Computed properties of AgNi2SbTe4 (I-42m)

This crystal was modelled from AgCu2SbTe4 (I-42m) by replacing Cu by Ni.

Our DFT code relaxed the cell in r2SCAN, with our DFT code's soft PAW datasets, plane waves to 500 eV, Gaussian smearing of 0.1 eV. A copy was also relaxed with the hybrid HSE06 (our DFT code), PBEsol (our DFT code) and the machine-learned potential SevenNet-l3i5.

Computing times, on virtual CPUs of a shared AMD EPYC server
Method | k-points | One run
r2SCAN (our DFT code) | 8×8×8 | 2.5 min on 1 CPU
PBEsol (our DFT code) | 8×8×8 | 1.8 min on 1 CPU
MGGAC (VASP) | 8×8×8 | not given
r2SCAN (our DFT code, second run) | 8×8×8 | 1.7 min on 1 CPU
HSE06 (our DFT code) | 8×8×8 | 91 s on 16 CPUs
SevenNet-l3i5 | n/a | under 1 s on 1 CPU
PBEsol+DMFT (w2dynamics) | 6×6×6 | not given
One run is the wall time to compute the 8-atom cell from scratch, at fixed geometry with those k-points, plus any analysis of its bands, orbitals and charges, which differs between methods. DMFT's k-points and times are for primitive cells, which can have fewer atoms, and one run covers its bands and all the iterations of its loop.

The properties listed below are for a state with no moment on Ni. HSE06 tends to make a metal's bands too wide and its moments too large, so a GGA is often nearer to measurement. The density of states is a broadened average over interpolated bands, and can be 20% or more from the value at the Fermi level itself.

The crystal is tetragonal, I-42m (No. 121), with a = 6.009 Å, c = 12.436 Å. Its sites are Ni 4d (0, 1/2, 1/4); Ag 2a (0, 0, 0); Sb 2b (0, 0, 1/2); Te 8i (0.259, 0.259, 0.3503).

At 0 K, PBEsol finds no imaginary vibration at the zone centre, though SevenNet-l3i5 finds a vibration that is very soft or unstable.

Property | r2SCAN | HSE06 | PBEsol | SevenNet-l3i5
Formation energy (eV/atom) | −0.036 | −0.047 | 0.000 | −0.071
Volume per atom (Å³) | 28.07 | 27.66 | 27.27 | 28.23
Bulk modulus (GPa) | 55 | n/a | 60 | 59
Density of states at E_F (states/eV per atom) | 0.68 | 0.55 | 0.66 | n/a
Shear modulus (GPa) | 10 | n/a | 10 | 6
Debye temperature from elasticity (K) | 137 | n/a | 136 | 108
Highest phonon at Γ (cm⁻¹) | n/a | n/a | 229 | 210

It has no band gap in r2SCAN, and the states at the Fermi level are mainly Ni d and Te p. It has none in HSE06 either. Dynamical mean-field theory (PBEsol+DMFT in w2dynamics; U = 8.5 eV and J = 0.93 eV on Ni d; a static U of 2 eV on Sb p and 2 eV on Te p) describes the paramagnet at 600 K. Such results depend on U and J, and some true Mott insulators stay metals. The paramagnet is a Fermi liquid. It has a mass enhancement of 1.5 and no large unscreened d moment.